Orthorhombic RuAuCu4 from first principles

RuAuCu4 was modelled from RhAuCu4 (Pmmm) by replacing Rh by Ru.

Method
Structure relaxed by PBEsol in the program Quantum ESPRESSO. Relaxed separately: the machine-learned potential PET-OMat-S and r2SCAN (VASP).

Computing times, on virtual CPUs of a shared Intel Xeon server
Method | k-points | One run
PBEsol (Quantum ESPRESSO) | 13×11×5 | 2.2 min on 8 CPUs
r2SCAN (VASP) | 13×11×5 | not given
PET-OMat-S | n/a | under 1 s on 1 CPU
PBEsol+DMFT (w2dynamics) | 14×10×4 | not given
One run is the wall time to compute the 6-atom cell from scratch, at fixed geometry with those k-points, plus any analysis of its bands, orbitals and charges, which differs between methods. DMFT's k-points and times are for primitive cells, which can have fewer atoms, and one run covers its bands and all the iterations of its loop.

The density of states is a broadened average over interpolated bands, and can be 20% or more from the value at the Fermi level itself.

Structure
The crystal is orthorhombic (Pmmm). Its primitive cell in fractional coordinates:
a, b, c = 2.599, 3.635, 8.087 Å; α, β, γ = 90°, 90°, 90°
Cu 0 0 0.3204
Cu 0 0 0.6796
Cu 0.5 0.5 0.1637
Cu 0.5 0.5 0.8363
Ru 0 0 0
Au 0.5 0.5 0.5

Properties
Formation energy (eV/atom): PBEsol gives 0.155, PET-OMat-S gives 0.144, r2SCAN gives 0.149
Volume per atom (Å³): PBEsol gives 12.73, PET-OMat-S gives 13.32, r2SCAN gives 13.01
Bulk modulus (GPa): PET-OMat-S gives 154
Density of states at E_F (states/eV per atom): PBEsol gives 0.65, r2SCAN gives 0.60

It has no band gap in PBEsol, and the states at the Fermi level are mainly Ru d and Cu d. Dynamical mean-field theory (PBEsol+DMFT in w2dynamics; U = 4.7 eV and J = 0.62 eV on Ru d) describes the paramagnet at 600 K. Such results depend on U and J. The paramagnet is a Fermi liquid. It has a mass enhancement of 1.2 and no large unscreened d moment.

Stability
At 0 K, PET-OMat-S finds no imaginary vibration in a supercell of 48 atoms. In PBEsol it is unstable against its elements.